Relaxed structures: ScBiRu2O6

One point defect at a time was put into ScBiRu2O6: O vacancy (3-fold site); Ru vacancy (site 1 of 2); O interstitial. The perfect cell has 30 atoms. Its lattice was held, and the atoms relaxed.

ScBiRu2O6 (R3), relaxed in r2SCAN:
{"group": "R3", "cell": {"a": 5.46, "c": 13.728}, "sites": [["Bi", "3a", 0, 0, 0.9939], ["O", "9b", 0.0415, 0.6882, 0.7883], ["O", "9b", 0.0801, 0.36, 0.2857], ["Ru", "3a", 0, 0, 0.2136], ["Ru", "3a", 0, 0, 0.7174], ["Sc", "3a", 0, 0, 0.5069]]}

ScBiRu2O6 (R3), relaxed in PBEsol (doubtful: it relaxed to a cell whose proportions differ from the given one's by over 8%):
{"group": "R3", "cell": {"a": 5.539, "c": 12.697}, "sites": [["Bi", "3a", 0, 0, 0.9755], ["O", "9b", 0.0496, 0.6865, 0.7887], ["O", "9b", 0.0878, 0.3664, 0.2893], ["Ru", "3a", 0, 0, 0.2189], ["Ru", "3a", 0, 0, 0.727], ["Sc", "3a", 0, 0, 0.4984]]}

A neutral O vacancy (3-fold site) in ScBiRu2O6 (R3), 30-atom cell, relaxed in r2SCAN:
29
Lattice="-2.73 4.7286 0 2.73 4.7286 0 0 0 -13.7278" pbc="T T T"
Ru -0.073 6.298 -13.056
O -1.888 6.097 -12.099
O 1.075 4.852 -11.962
O 0.632 7.957 -11.968
Sc -0.145 3.235 -11.38
Ru -2.661 4.823 -10.673
O -0.365 1.901 -9.791
O -0.801 4.486 -9.781
Bi 0.175 6.458 -9.163
O 1.994 4.033 -8.951
Ru 0.153 3.504 -8.208
O 0.894 1.828 -7.254
O -1.598 2.865 -7.303
Sc 0.005 9.315 -6.952
Ru -0.022 6.025 -6.436
O 1.673 5.655 -5.392
O -1.272 4.849 -5.329
O -0.507 7.831 -5.309
Bi -0.001 2.973 -5.244
Ru -0.063 9.322 -3.958
O 0.639 1.552 -2.961
O -1.76 3.242 -2.899
O 0.933 4.475 -2.929
Sc -0.099 6.234 -2.252
Ru -0.07 3.105 -1.802
O -0.596 4.8 -0.686
O 1.479 6.545 -0.7
O -1.081 7.466 -0.713
Bi 2.632 4.721 -0.089

A neutral O vacancy (3-fold site) in ScBiRu2O6 (R3), 30-atom cell, relaxed in PBEsol (doubtful: it relaxed to a cell whose proportions differ from the given one's by over 8%):
29
Lattice="-2.7696 4.7971 0 2.7696 4.7971 0 0 0 -12.6967" pbc="T T T"
Ru -0.072 6.4 -11.97
O -1.941 6.211 -11.222
O 0.596 8.162 -11.115
O 1.092 4.948 -11.038
Sc -0.182 3.302 -10.696
Ru 0.031 0.139 -9.882
O -0.458 1.96 -9.093
O -0.875 4.516 -9.072
Bi 0.071 6.516 -8.626
O 1.931 4.018 -8.338
Ru 0.132 3.45 -7.637
O 0.986 1.742 -6.835
O -1.641 2.892 -6.784
Sc 0.051 9.445 -6.49
Ru 0.024 6.109 -5.92
O 1.75 5.749 -4.984
Bi 0.039 3.072 -4.871
O -1.241 4.925 -4.867
O -0.497 7.947 -4.86
Ru -0.03 9.48 -3.616
O 0.637 1.509 -2.579
O -1.798 3.338 -2.551
O 0.983 4.552 -2.632
Sc -0.066 6.339 -2.106
Ru -0.051 3.15 -1.553
O 1.483 6.666 -0.554
O -1.066 7.568 -0.594
O -0.557 4.869 -0.537
Bi 2.708 4.797 -0.306

A neutral Ru vacancy (site 1 of 2) in ScBiRu2O6 (R3), 30-atom cell, relaxed in r2SCAN:
29
Lattice="-2.73 4.7286 0 2.73 4.7286 0 0 0 -13.7278" pbc="T T T"
Ru 0 6.305 -13.311
Bi 0 0 -13.243
O 0.738 4.913 -11.96
O -1.574 6.362 -11.96
O 0.836 7.64 -11.96
Sc 0 3.152 -11.11
Bi 0 6.305 -10.107
O -0.448 1.662 -9.537
O 1.515 3.51 -9.537
O -1.067 4.285 -9.537
Sc 0 0 -8.301
Ru 0 3.152 -8.202
O 0.749 4.791 -7.309
O -1.686 6.413 -7.309
O 0.936 7.71 -7.309
Ru 0 6.305 -6.276
O -1.022 5.168 -4.887
O 1.495 5.988 -4.887
O -0.474 7.758 -4.887
Bi 0 3.152 -4.77
Ru 0 0 -3.875
Sc 0 6.305 -3.248
O 0.67 1.729 -2.902
O -1.567 3.283 -2.902
O 0.897 4.444 -2.902
Ru 0 3.152 -1.583
O -0.66 4.756 -0.637
O 1.671 6.508 -0.637
O -1.011 7.651 -0.637

A neutral Ru vacancy (site 1 of 2) in ScBiRu2O6 (R3), 30-atom cell, relaxed in PBEsol:
29
Lattice="-2.7696 4.7971 0 2.7696 4.7971 0 0 0 -12.6967" pbc="T T T"
Bi 0 0 -12.306
Ru 0 6.396 -12.304
O 0.794 4.997 -11.092
O -1.609 6.408 -11.092
O 0.815 7.783 -11.092
Sc 0 3.198 -10.344
Bi 0 6.396 -9.121
O -0.459 1.698 -8.836
O 1.529 3.551 -8.836
O -1.07 4.346 -8.836
Sc 0 0 -7.658
Ru 0 3.198 -7.537
O 0.767 4.947 -6.823
O -1.638 6.456 -6.823
O 0.871 7.785 -6.823
Ru 0 6.396 -5.722
Bi 0 3.198 -4.586
O -1.028 5.2 -4.489
O 1.55 6.104 -4.489
O -0.522 7.885 -4.489
Ru 0 0 -3.563
O 0.681 1.692 -2.65
O -1.645 3.361 -2.65
O 0.964 4.541 -2.65
Sc 0 6.396 -2.713
Ru 0 3.198 -1.487
O -0.668 4.887 -0.669
O 1.641 6.572 -0.669
O -0.973 7.73 -0.669

A neutral O interstitial in ScBiRu2O6 (R3), 30-atom cell, relaxed in r2SCAN:
31
Lattice="-2.73 4.7286 0 2.73 4.7286 0 0 0 -13.7278" pbc="T T T"
Ru 0.024 6.362 -13.052
O 0.358 8.254 -12.388
Sc -0.232 3.306 -12.158
O -1.724 6.334 -11.916
O 0.922 5.175 -11.669
Ru -0.04 0.088 -10.85
O -1.086 3.692 -10.27
Bi 0.029 6.459 -9.654
O 1.691 3.634 -9.395
O -0.255 1.288 -9.26
Ru -0.125 3.153 -8.58
O -0.621 5.097 -8.03
Sc -2.652 4.718 -7.566
O 0.804 7.45 -7.626
O 0.689 2.081 -6.952
O 1.107 4.649 -6.497
Ru -0.143 6.107 -6.265
O -1.51 4.83 -5.437
Bi 0.012 3.083 -5.137
O -0.572 7.513 -4.706
O 1.303 6.046 -4.597
Ru 2.637 4.708 -3.92
Sc 0.016 6.488 -2.935
O 0.652 1.485 -2.768
O -1.653 3.533 -2.681
O 1.102 4.638 -2.514
Ru 0.09 3.109 -1.617
O -0.807 7.32 -0.904
Bi -2.616 4.672 -0.719
O -0.914 1.942 -0.256
O -0.293 4.509 -0.167

A neutral O interstitial in ScBiRu2O6 (R3), 30-atom cell, relaxed in PBEsol:
31
Lattice="-2.7696 4.7971 0 2.7696 4.7971 0 0 0 -12.6967" pbc="T T T"
Ru 0.016 6.443 -12.092
O 0.465 8.264 -11.374
Sc -0.16 3.346 -11.298
O -1.758 6.351 -11.107
O 1.085 5.094 -10.967
Ru -2.693 4.883 -10.007
O -0.957 3.747 -9.43
Bi 0.22 6.643 -9.029
O 1.84 3.72 -8.633
O -0.315 1.425 -8.528
Ru 0.014 3.297 -7.754
O -0.664 5.245 -7.528
Sc -2.664 4.776 -6.976
O 0.894 7.605 -6.949
O 0.743 2.048 -6.374
O 0.984 4.535 -6.159
Ru -0.17 6.188 -5.794
O -1.497 4.847 -5.045
Bi -0.048 3.123 -4.552
O 1.308 6.141 -4.36
O -0.594 7.599 -4.342
Ru 2.61 4.746 -3.679
Sc -0.044 6.584 -2.599
O 0.619 1.429 -2.534
O -1.802 3.592 -2.427
O 1.068 4.735 -2.35
Ru 0.032 3.191 -1.579
O -0.943 7.504 -0.797
Bi -2.749 4.799 -0.571
O -1.014 2.027 -0.34
O -0.458 4.648 -0.252
